KMn2O3 (R-3m)

The starting structure is that of KPd2O3 (R-3m), with Pd replaced by Mn.

Method
VASP relaxed the atoms and the lattice in PBE+U, with PBE PAW potentials (O, K_sv, Mn_pv), a 520 eV cutoff, Gaussian smearing of 0.05 eV, U = 3.9 eV on Mn d and 5×5×5 k-points along the computed cell's own vectors. r2SCAN was run once at that geometry, with no U, from the same starting spins. The spins are collinear and spin–orbit coupling is left out, so no moment has an orbital part. An atom's moment is the part within a sphere round it, so the atoms' moments needn't add up to the cell's. In a test, such moments on V to Ni lay typically 0.2 to 0.4 μB from measured ordered moments. In a test, a search of spin orders like the one below ended with antiparallel spins for three in four known antiferromagnets, and with parallel ones for seven in eight ferromagnets.

Computing times, on virtual CPUs of a shared Intel Xeon server
Method | k-points | Work | Runs | Total CPU time
PBE+U (VASP) | 5×5×5 | 1 cell of 12 atoms, relaxed | 6 | 2 h
r2SCAN (VASP) | 5×5×5 | 1 cell of 12 atoms, fixed geometry | 1 | 24 min
A total includes any relaxation, mostly from another method's geometry, and further runs for band edges, spin states, other properties or references, whose cells and meshes can differ.

The PBE+U formation energy is against the pure elements, each relaxed by the same method but with no U on Mn. It includes the fitted corrections of Wang et al. (2021) that the Materials Project uses: −0.687 eV for each O and −1.668 eV for each Mn. In a test on known compounds, such values lay typically 0.05 eV per atom from measured enthalpies, and over 0.18 in one case of ten. It doesn't show whether the crystal is stable against other compounds.

Structure
The crystal is trigonal (R-3m). Its 12-atom cell in fractional coordinates:
a, b, c = 7.138, 7.138, 7.138 Å; α, β, γ = 51.8°, 51.8°, 51.8°
O 0.418 0.8658 0.8658
O 0.8658 0.8658 0.418
O 0.8658 0.418 0.8658
O 0.582 0.1342 0.1342
O 0.1342 0.1342 0.582
O 0.1342 0.582 0.1342
K 0.8319 0.8319 0.8319
K 0.1681 0.1681 0.1681
Mn 0.5 0 0.5
Mn 0 0.5 0.5
Mn 0.5 0.5 0
Mn 0 0 0

Spin moments in μB, in the same order of atoms:
PBE+U: −0.02 −0.02 −0.02 −0.02 −0.02 −0.02 0.00 0.00 3.71 3.71 3.71 4.60
r2SCAN: 0.03 0.03 0.03 0.03 0.03 0.03 0.00 0.00 3.52 3.52 3.52 4.42

Results
Net spin moment of the 12-atom cell: PBE+U gives 16.00 μB, r2SCAN gives 15.63 μB
Formation energy: PBE+U gives −1.836 eV/atom
Volume: PBE+U gives 17.30 Å³ per atom

In PBE+U the state given has parallel spins, and a gap at the computed k-points. Its spins started with sizes of 5 μB on Mn. The crystal was first relaxed from a start with parallel spins, and two other patterns of signs were then tried at that geometry. The first state is the one given. The nearest other had antiparallel spins that cancel, and lay within 1 meV per atom of Mn of it, above or below. So small a difference leaves the true order open. The relaxation kept the symmetry of the atoms and their starting spins. Any distortions of under 0.02 Å were then averaged out.